Relaxed structures: EuTaO4

In EuTaO4, every O atom was replaced by S or Se. Each began in the structure of EuTaO4, and the atoms and the lattice relaxed within its symmetry.

EuTaO4 (C2/c), spin-polarized, relaxed in PBEsol (VASP):
{"group": "C2/c", "cell": {"a": 7.029, "b": 11.004, "c": 5.085, "beta": 129.97}, "sites": [["Eu", "4e", 0, 0.132, 0.75], ["O", "8f", 0.1553, 0.2891, 0.1639], ["O", "8f", 0.2361, 0.4706, 0.7103], ["Ta", "4e", 0, 0.401, 0.25]]}
